Relaxed structures: RhCuAl2

Shear strain was applied to RhCuAl2 between [001] and [110]. The strain is the decrease of the right angle between them, in hundredths of a radian. Only the atoms relaxed in the strained cells.

RhCuAl2 (Fm-3m), +1.12% shear strain between [001] and [110], relaxed in PBE (Quantum ESPRESSO):
{"group": "C2/m", "cell": {"a": 7.311, "b": 4.243, "c": 4.243, "beta": 124.84}, "sites": [["Al", "4i", 0.25, 0.5, 0.2494], ["Cu", "2a", 0, 0, 0], ["Rh", "2d", 0, 0.5, 0.5]]}

RhCuAl2 (Fm-3m), +2.25% shear strain between [001] and [110], relaxed in PBE (Quantum ESPRESSO):
{"group": "C2/m", "cell": {"a": 7.272, "b": 4.243, "c": 4.243, "beta": 124.4}, "sites": [["Al", "4i", 0.25, 0.5, 0.2489], ["Cu", "2a", 0, 0, 0], ["Rh", "2d", 0, 0.5, 0.5]]}

RhCuAl2 (Fm-3m), +3.38% shear strain between [001] and [110], relaxed in PBE (Quantum ESPRESSO):
{"group": "C2/m", "cell": {"a": 7.232, "b": 4.243, "c": 4.244, "beta": 123.97}, "sites": [["Al", "4i", 0.2499, 0.5, 0.2483], ["Cu", "2a", 0, 0, 0], ["Rh", "2d", 0, 0.5, 0.5]]}
